Crystal record: SbAuPdSn (P3m1)

This crystal was modelled from InAuPdSn (P3m1; itself made from PdAuSn2 by substitution) by replacing In by Sb.

How was it computed?
The geometry is from PBEsol (VASP, 450 eV cutoff) under symmetry constraints. Values from r2SCAN (GPAW) follow a separate relaxation.

Computing times, on virtual CPUs of a shared server
Method | k-points | One run
PBEsol (VASP) | 10×10×6 | not given
r2SCAN (GPAW) | 10×10×6 | 4.9 min on 4 CPUs
One run is the wall time to compute the 4-atom cell from scratch, at fixed geometry with those k-points, plus any analysis of its bands, orbitals and charges, which differs between methods.

The plasma energy is the unscreened one, from the bands' slopes on the Fermi surface, which was sampled on a fine grid of its own, and not on the k-mesh. It is not the plasmon's energy, which is shifted by transitions between bands. Among metals that have been measured, Drude fits to optical data mostly come within 10% of such values for simple and noble metals. They are up to about 40% lower for transition metals and their compounds, and lower still for strongly correlated ones. The mean over directions is a root mean square. Spin-orbit coupling can matter with Au: in tests on metals with 5d elements, it lowered the plasma energy by 5% typically and 17% at most. The product ρλ of resistivity and mean free path follows from the Fermi surface alone, which was sampled on a fine grid of its own, and not on the k-mesh. It assumes one mean free path λ for all electrons, and gives neither ρ nor λ by itself. The smaller it is, the less resistivity a thin film's or wire's surfaces add. As a guide to real films it is rough: among metals that have been measured, fits to resistivity against thickness match it for some, and are larger for most, at times tenfold. The mean over directions is a harmonic one, and can be far from the value in any one direction: here the values in the basal plane and along c differ by a factor of up to 1.5. Spin-orbit coupling can matter with Au: in tests on W and Pt, it raised ρλ by 10 to 25%.

Where are the atoms?
The crystal is trigonal (P3m1). Its primitive cell in POSCAR format:
SbAuPdSn
1.0
4.2156 0 0
-2.1078 3.6508 0
0 0 5.5346
Pd Sb Sn Au
1 1 1 1
Direct
0 0 0.0004
0.3333 0.6667 0.2304
0.6667 0.3333 0.7678
0 0 0.5013

What does the calculation predict?
Property | Method and value
Formation energy (eV/atom) | PBEsol gives −0.336
Volume per atom (Å³) | PBEsol gives 21.29, r2SCAN gives 21.84
Drude plasma energy (mean over directions), in eV | PBEsol gives 6.46
Resistivity times mean free path, ρλ (mean over directions), in 10⁻¹⁶ Ω m² | PBEsol gives 11.6

It has no band gap in PBEsol.

What is known of its stability?
At 0 K, PBEsol finds no imaginary vibration at the zone centre.